Relaxed structures: Sc4YN5

One point defect at a time was put into Sc4YN5: N vacancy (next to 4 Sc and 2 Y); Sc vacancy (site 2 of 2); Y vacancy. The perfect cell has 50 atoms. Its lattice was held, and the atoms relaxed.

A neutral N vacancy (next to 4 Sc and 2 Y) in Sc4YN5 (C2/m), 50-atom cell, spin-polarized, relaxed in r2SCAN:
49
Lattice="-3.9114 0 6.9239 5.3753 -8.0994 -0.0017 5.3753 8.0994 -0.0017" pbc="T T T"
Y 0.023 0 0.007
N 3.832 -3.228 0.743
N 9.208 -1.624 0.741
N 9.208 1.624 0.741
N 3.832 3.228 0.743
Sc 2.467 -4.869 1.423
Sc 7.83 0 1.409
Sc 2.467 4.869 1.423
Sc 2.406 -1.694 1.452
Sc 2.406 1.694 1.452
N 1.007 -3.221 2.133
N 6.359 -1.613 2.136
N 1.016 0 2.129
N 6.359 1.613 2.136
N 1.007 3.221 2.133
Sc 4.874 -3.221 2.805
Sc -0.496 -1.63 2.796
Sc -0.496 1.63 2.796
Sc 4.874 3.221 2.805
Sc 4.933 0 2.893
N 3.427 -1.615 3.447
N 3.427 1.615 3.447
N 3.416 -4.861 3.46
N -1.952 0 3.46
N 3.416 4.861 3.46
Sc 1.952 -3.252 4.122
Sc 7.33 -1.638 4.113
Sc 1.962 0 4.103
Sc 7.33 1.638 4.113
Sc 1.952 3.252 4.122
N 5.85 -3.239 4.78
N 0.463 -1.615 4.788
N 5.846 0 4.787
N 0.463 1.615 4.788
N 5.85 3.239 4.78
Sc -1.029 0 5.394
Sc 4.382 -4.875 5.504
Sc 4.384 -1.625 5.515
Sc 4.384 1.625 5.515
Sc 4.382 4.875 5.504
N 2.991 -3.222 6.182
N -2.353 -1.617 6.189
N 3.003 0 6.186
N -2.353 1.617 6.189
N 2.991 3.222 6.182
Y 1.454 -4.86 6.917
Y 1.494 -1.644 6.902
Y 1.494 1.644 6.902
Y 1.454 4.86 6.917

A neutral N vacancy (next to 4 Sc and 2 Y) in Sc4YN5 (C2/m), 50-atom cell, spin-polarized, relaxed in PBE:
49
Lattice="-3.922 0 6.9433 5.3901 -8.1239 -0.0015 5.3901 8.1239 -0.0015" pbc="T T T"
Y 0.027 0 0.009
N 3.843 -3.234 0.745
N 9.236 -1.63 0.743
N 9.236 1.63 0.743
N 3.843 3.234 0.745
Sc 2.475 -4.887 1.429
Sc 7.849 0 1.411
Sc 2.475 4.887 1.429
Sc 2.401 -1.714 1.463
Sc 2.401 1.714 1.463
N 1.012 -3.229 2.138
N 6.375 -1.615 2.141
N 1.027 0 2.132
N 6.375 1.615 2.141
N 1.012 3.229 2.138
Sc 4.89 -6.486 2.799
Sc 4.885 -3.227 2.812
Sc 4.885 3.227 2.812
Sc 4.89 6.486 2.799
Sc 4.955 0 2.912
N 3.424 -4.877 3.469
N 3.438 -1.618 3.451
N -1.955 0 3.47
N 3.438 1.618 3.451
N 3.424 4.877 3.469
Sc 1.957 -3.266 4.136
Sc 7.35 -1.646 4.125
Sc 1.968 0 4.113
Sc 7.35 1.646 4.125
Sc 1.957 3.266 4.136
N 5.867 -3.248 4.794
N 0.461 -1.618 4.805
N 5.861 0 4.8
N 0.461 1.618 4.805
N 5.867 3.248 4.794
Sc -1.034 0 5.392
Sc 4.396 -4.893 5.52
Sc 4.399 -1.63 5.533
Sc 4.399 1.63 5.533
Sc 4.396 4.893 5.52
N 2.995 -3.227 6.201
N -2.355 -1.621 6.21
N 3.01 0 6.206
N -2.355 1.621 6.21
N 2.995 3.227 6.201
Y 1.456 -4.875 6.935
Y 1.505 -1.656 6.916
Y 1.505 1.656 6.916
Y 1.456 4.875 6.935

A neutral Sc vacancy (site 2 of 2) in Sc4YN5 (C2/m), 50-atom cell, spin-polarized, relaxed in r2SCAN:
49
Lattice="-3.9114 0 6.9239 5.3753 -8.0994 -0.0017 5.3753 8.0994 -0.0017" pbc="T T T"
N 3.834 -3.247 0.731
N 3.834 3.247 0.731
N 9.228 -1.638 0.764
N 3.833 0 0.758
N 9.228 1.638 0.764
Sc 2.473 -4.87 1.426
Sc 7.838 0 1.421
Sc 2.473 4.87 1.426
Sc 2.47 -1.609 1.477
Sc 2.47 1.609 1.477
N 0.935 0 2.03
N 1.015 -3.211 2.142
N 6.382 -1.637 2.133
N 6.382 1.637 2.133
N 1.015 3.211 2.142
Sc 4.899 -3.241 2.794
Sc -0.464 -1.607 2.839
Sc 4.821 0 2.814
Sc -0.464 1.607 2.839
Sc 4.899 3.241 2.794
N 3.526 -1.732 3.406
N 3.526 1.732 3.406
N 3.402 -4.863 3.452
N -1.936 0 3.49
N 3.402 4.863 3.452
Sc 1.957 -3.186 4.112
Sc 7.328 -1.642 4.107
Sc 7.328 1.642 4.107
Sc 1.957 3.186 4.112
N 5.857 -3.227 4.782
N 0.34 -1.75 4.83
N 5.825 0 4.775
N 0.34 1.75 4.83
N 5.857 3.227 4.782
Sc 4.37 -4.85 5.508
Sc 4.34 -1.591 5.47
Sc -0.986 0 5.481
Sc 4.34 1.591 5.47
Sc 4.37 4.85 5.508
N 2.989 -3.208 6.167
N -2.394 -1.621 6.171
N -2.394 1.621 6.171
N 2.989 3.208 6.167
N 3.122 0 6.364
Y 1.459 -4.861 6.919
Y 1.473 -1.585 6.863
Y 6.824 0 6.894
Y 1.473 1.585 6.863
Y 1.459 4.861 6.919

A neutral Sc vacancy (site 2 of 2) in Sc4YN5 (C2/m), 50-atom cell, spin-polarized, relaxed in PBE:
49
Lattice="-3.922 0 6.9433 5.3901 -8.1239 -0.0015 5.3901 8.1239 -0.0015" pbc="T T T"
N 3.848 -3.259 0.736
N 3.848 3.259 0.736
N 9.249 -1.644 0.76
N 3.841 0 0.761
N 9.249 1.644 0.76
Sc 2.483 -4.883 1.432
Sc 7.86 0 1.424
Sc 2.483 4.883 1.432
Sc 2.461 -1.595 1.494
Sc 2.461 1.595 1.494
N 0.937 0 2.027
N 6.401 -1.643 2.137
N 6.401 1.643 2.137
N 1.019 -3.214 2.15
N 1.019 3.214 2.15
Sc 4.909 -3.253 2.8
Sc -0.446 -1.595 2.84
Sc 4.839 0 2.824
Sc -0.446 1.595 2.84
Sc 4.909 3.253 2.8
N 3.539 -1.739 3.421
N 3.539 1.739 3.421
N 3.41 -4.876 3.461
N -1.936 0 3.496
N 3.41 4.876 3.461
Sc 1.963 -3.2 4.128
Sc 7.35 -1.647 4.118
Sc 7.35 1.647 4.118
Sc 1.963 3.2 4.128
N 5.874 -3.237 4.796
N 5.832 0 4.775
N 5.874 3.237 4.796
N 0.341 -1.755 4.851
N 0.341 1.755 4.851
Sc 4.382 -4.869 5.522
Sc 4.355 -1.598 5.484
Sc -0.989 0 5.497
Sc 4.355 1.598 5.484
Sc 4.382 4.869 5.522
N 2.994 -3.218 6.185
N -2.404 -1.628 6.177
N -2.404 1.628 6.177
N 2.994 3.218 6.185
N 3.128 0 6.384
Y 1.463 -4.877 6.939
Y 1.473 -1.593 6.887
Y 6.845 0 6.914
Y 1.473 1.593 6.887
Y 1.463 4.877 6.939

A neutral Y vacancy in Sc4YN5 (C2/m), 50-atom cell, relaxed in r2SCAN:
{"group": "C2/m", "cell": {"a": 10.751, "b": 16.199, "c": 7.952, "beta": 119.48}, "sites": [["N", "2c", 0, 0, 0.5], ["N", "4h", 0, 0.2015, 0.5], ["N", "4h", 0, 0.3997, 0.5], ["N", "4i", 0.1084, 0.5, 0.8961], ["N", "4i", 0.2133, 0, 0.3228], ["N", "8j", 0.1027, 0.2994, 0.8918], ["N", "8j", 0.111, 0.1045, 0.885], ["N", "8j", 0.2028, 0.399, 0.3097], ["N", "8j", 0.2035, 0.1977, 0.3087], ["Sc", "4i", 0.1009, 0.5, 0.404], ["Sc", "4i", 0.1924, 0, 0.8011], ["Sc", "8j", 0.0998, 0.3004, 0.404], ["Sc", "8j", 0.1004, 0.0973, 0.3986], ["Sc", "8j", 0.1973, 0.2007, 0.7938], ["Sc", "8j", 0.2036, 0.4028, 0.8004], ["Y", "4g", 0, 0.1921, 0], ["Y", "4g", 0, 0.3985, 0]]}

A neutral Y vacancy in Sc4YN5 (C2/m), 50-atom cell, relaxed in PBE:
{"group": "C2/m", "cell": {"a": 10.78, "b": 16.248, "c": 7.974, "beta": 119.48}, "sites": [["N", "2c", 0, 0, 0.5], ["N", "4h", 0, 0.2016, 0.5], ["N", "4h", 0, 0.3996, 0.5], ["N", "4i", 0.1086, 0.5, 0.8964], ["N", "4i", 0.2133, 0, 0.3228], ["N", "8j", 0.1024, 0.2994, 0.8917], ["N", "8j", 0.1108, 0.1045, 0.885], ["N", "8j", 0.2028, 0.3989, 0.3096], ["N", "8j", 0.2035, 0.1975, 0.3085], ["Sc", "4i", 0.1011, 0.5, 0.404], ["Sc", "4i", 0.1924, 0, 0.8012], ["Sc", "8j", 0.0998, 0.3005, 0.4039], ["Sc", "8j", 0.1006, 0.0974, 0.3988], ["Sc", "8j", 0.1971, 0.2006, 0.7937], ["Sc", "8j", 0.2033, 0.4027, 0.8001], ["Y", "4g", 0, 0.1923, 0], ["Y", "4g", 0, 0.3985, 0]]}
